Relaxed structures: Cd7HgSe8

One point defect at a time was put into Cd7HgSe8: Se vacancy (site 1 of 8); Se vacancy (site 6 of 8); Cd vacancy (site 3 of 7). The perfect cell has 48 atoms. Its lattice was held, and the atoms relaxed.

A neutral Se vacancy (site 1 of 8) in Cd7HgSe8 (P3m1), 48-atom cell, relaxed in r2SCAN:
{"group": "P31m", "cell": {"a": 7.526, "c": 28.341}, "sites": [["Cd", "1a", 0, 0, 0.1538], ["Cd", "1a", 0, 0, 0.6235], ["Cd", "1a", 0, 0, 0.8766], ["Cd", "2b", "1/3", "2/3", 0.1245], ["Cd", "2b", "1/3", "2/3", 0.6246], ["Cd", "2b", "1/3", "2/3", 0.8804], ["Cd", "3c", 0, 0.6573, 0.4966], ["Cd", "3c", 0, 0.6666, 0.7517], ["Cd", "3c", 0, 0.6737, 0.0067], ["Cd", "3c", 0, 0.7063, 0.2396], ["Hg", "1a", 0, 0, 0.3781], ["Hg", "2b", "1/3", "2/3", 0.3639], ["Se", "1a", 0, 0, 0.4702], ["Se", "1a", 0, 0, 0.7187], ["Se", "1a", 0, 0, 0.971], ["Se", "2b", "1/3", "2/3", 0.2191], ["Se", "2b", "1/3", "2/3", 0.4615], ["Se", "2b", "1/3", "2/3", 0.7192], ["Se", "2b", "1/3", "2/3", 0.9755], ["Se", "3c", 0, 0.6642, 0.8465], ["Se", "3c", 0, 0.6651, 0.5915], ["Se", "3c", 0, 0.6801, 0.335], ["Se", "3c", 0, 0.6861, 0.1015]]}

A neutral Se vacancy (site 1 of 8) in Cd7HgSe8 (P3m1), 48-atom cell, relaxed in PBEsol:
{"group": "P31m", "cell": {"a": 7.46, "c": 28.108}, "sites": [["Cd", "1a", 0, 0, 0.1544], ["Cd", "1a", 0, 0, 0.6233], ["Cd", "1a", 0, 0, 0.8768], ["Cd", "2b", "1/3", "2/3", 0.1253], ["Cd", "2b", "1/3", "2/3", 0.6245], ["Cd", "2b", "1/3", "2/3", 0.8808], ["Cd", "3c", 0, 0.6571, 0.4963], ["Cd", "3c", 0, 0.6666, 0.7518], ["Cd", "3c", 0, 0.674, 0.0072], ["Cd", "3c", 0, 0.7103, 0.239], ["Hg", "1a", 0, 0, 0.3776], ["Hg", "2b", "1/3", "2/3", 0.3633], ["Se", "1a", 0, 0, 0.4699], ["Se", "1a", 0, 0, 0.7187], ["Se", "1a", 0, 0, 0.9712], ["Se", "2b", "1/3", "2/3", 0.2196], ["Se", "2b", "1/3", "2/3", 0.4607], ["Se", "2b", "1/3", "2/3", 0.7192], ["Se", "2b", "1/3", "2/3", 0.976], ["Se", "3c", 0, 0.664, 0.8467], ["Se", "3c", 0, 0.665, 0.5913], ["Se", "3c", 0, 0.6806, 0.3345], ["Se", "3c", 0, 0.687, 0.1021]]}

A neutral Se vacancy (site 6 of 8) in Cd7HgSe8 (P3m1), 48-atom cell, relaxed in r2SCAN:
{"group": "P31m", "cell": {"a": 7.526, "c": 28.341}, "sites": [["Cd", "1a", 0, 0, 0.2505], ["Cd", "1a", 0, 0, 0.5306], ["Cd", "1a", 0, 0, 0.7494], ["Cd", "1a", 0, 0, 0.9981], ["Cd", "2b", "1/3", "2/3", 0.2548], ["Cd", "2b", "1/3", "2/3", 0.5], ["Cd", "2b", "1/3", "2/3", 0.7407], ["Cd", "2b", "1/3", "2/3", 0.9988], ["Cd", "3c", 0, 0.2959, 0.616], ["Cd", "3c", 0, 0.3337, 0.126], ["Cd", "3c", 0, 0.3388, 0.8711], ["Hg", "3c", 0, 0.3254, 0.3826], ["Se", "1a", 0, 0, 0.0932], ["Se", "1a", 0, 0, 0.3451], ["Se", "1a", 0, 0, 0.8424], ["Se", "2b", "1/3", "2/3", 0.0934], ["Se", "2b", "1/3", "2/3", 0.3499], ["Se", "2b", "1/3", "2/3", 0.5948], ["Se", "2b", "1/3", "2/3", 0.8365], ["Se", "3c", 0, 0.3132, 0.4778], ["Se", "3c", 0, 0.3236, 0.7111], ["Se", "3c", 0, 0.3345, 0.9658], ["Se", "3c", 0, 0.3361, 0.2208]]}

A neutral Se vacancy (site 6 of 8) in Cd7HgSe8 (P3m1), 48-atom cell, relaxed in PBEsol:
{"group": "P31m", "cell": {"a": 7.46, "c": 28.108}, "sites": [["Cd", "1a", 0, 0, 0.2507], ["Cd", "1a", 0, 0, 0.5309], ["Cd", "1a", 0, 0, 0.7494], ["Cd", "1a", 0, 0, 0.9979], ["Cd", "2b", "1/3", "2/3", 0.2552], ["Cd", "2b", "1/3", "2/3", 0.5009], ["Cd", "2b", "1/3", "2/3", 0.7399], ["Cd", "2b", "1/3", "2/3", 0.9987], ["Cd", "3c", 0, 0.2916, 0.6154], ["Cd", "3c", 0, 0.3336, 0.1261], ["Cd", "3c", 0, 0.3394, 0.8708], ["Hg", "3c", 0, 0.3254, 0.3829], ["Se", "1a", 0, 0, 0.0931], ["Se", "1a", 0, 0, 0.3453], ["Se", "1a", 0, 0, 0.8424], ["Se", "2b", "1/3", "2/3", 0.0934], ["Se", "2b", "1/3", "2/3", 0.3504], ["Se", "2b", "1/3", "2/3", 0.5953], ["Se", "2b", "1/3", "2/3", 0.8359], ["Se", "3c", 0, 0.3127, 0.4782], ["Se", "3c", 0, 0.3228, 0.7106], ["Se", "3c", 0, 0.3346, 0.9656], ["Se", "3c", 0, 0.3362, 0.221]]}

A neutral Cd vacancy (site 3 of 7) in Cd7HgSe8 (P3m1), 48-atom cell, relaxed in r2SCAN:
{"group": "P31m", "cell": {"a": 7.526, "c": 28.341}, "sites": [["Cd", "1a", 0, 0, 0.2512], ["Cd", "1a", 0, 0, 0.7484], ["Cd", "1a", 0, 0, 0.9995], ["Cd", "2b", "1/3", "2/3", 0.2522], ["Cd", "2b", "1/3", "2/3", 0.4979], ["Cd", "2b", "1/3", "2/3", 0.7469], ["Cd", "2b", "1/3", "2/3", 0.9996], ["Cd", "3c", 0, 0.3215, 0.6211], ["Cd", "3c", 0, 0.3335, 0.1256], ["Cd", "3c", 0, 0.3343, 0.8735], ["Hg", "3c", 0, 0.3318, 0.3829], ["Se", "1a", 0, 0, 0.0939], ["Se", "1a", 0, 0, 0.345], ["Se", "1a", 0, 0, 0.5856], ["Se", "1a", 0, 0, 0.8428], ["Se", "2b", "1/3", "2/3", 0.0939], ["Se", "2b", "1/3", "2/3", 0.3464], ["Se", "2b", "1/3", "2/3", 0.5933], ["Se", "2b", "1/3", "2/3", 0.8417], ["Se", "3c", 0, 0.315, 0.4741], ["Se", "3c", 0, 0.3318, 0.7164], ["Se", "3c", 0, 0.3335, 0.968], ["Se", "3c", 0, 0.334, 0.2199]]}

A neutral Cd vacancy (site 3 of 7) in Cd7HgSe8 (P3m1), 48-atom cell, relaxed in PBEsol:
{"group": "P31m", "cell": {"a": 7.46, "c": 28.108}, "sites": [["Cd", "1a", 0, 0, 0.2518], ["Cd", "1a", 0, 0, 0.7483], ["Cd", "1a", 0, 0, 0.9996], ["Cd", "2b", "1/3", "2/3", 0.2529], ["Cd", "2b", "1/3", "2/3", 0.4974], ["Cd", "2b", "1/3", "2/3", 0.7463], ["Cd", "2b", "1/3", "2/3", 0.9997], ["Cd", "3c", 0, 0.3194, 0.6204], ["Cd", "3c", 0, 0.3335, 0.126], ["Cd", "3c", 0, 0.3346, 0.8734], ["Hg", "3c", 0, 0.3319, 0.3833], ["Se", "1a", 0, 0, 0.0941], ["Se", "1a", 0, 0, 0.3457], ["Se", "1a", 0, 0, 0.5828], ["Se", "1a", 0, 0, 0.8426], ["Se", "2b", "1/3", "2/3", 0.0941], ["Se", "2b", "1/3", "2/3", 0.3471], ["Se", "2b", "1/3", "2/3", 0.5931], ["Se", "2b", "1/3", "2/3", 0.8412], ["Se", "3c", 0, 0.3112, 0.4749], ["Se", "3c", 0, 0.3313, 0.7157], ["Se", "3c", 0, 0.3335, 0.9679], ["Se", "3c", 0, 0.3341, 0.2203]]}
